Relaxed structures: Ag3MnF7

In Ag3MnF7, every Mn atom was replaced by Ti or V. Each began in the structure of Ag3MnF7, and the atoms and the lattice relaxed within its symmetry.

Ag3VF7 (Cm), held on the lattice of Ag3MnF7, spin-polarized, relaxed in PBEsol:
{"group": "Cm", "cell": {"a": 8.573, "b": 7.097, "c": 5.922, "beta": 122.76}, "sites": [["Ag", "2a", 0.449, 0.5, 0.0358], ["Ag", "4b", 0.4918, 0.2777, 0.4543], ["F", "2a", 0.0164, 0, 0.7243], ["F", "2a", 0.1108, 0.5, 0.7899], ["F", "2a", 0.3977, 0, 0.1984], ["F", "4b", 0.1509, 0.3122, 0.2008], ["F", "4b", 0.3329, 0.1832, 0.7578], ["V", "2a", 0.4914, 0, 0.9765]]}
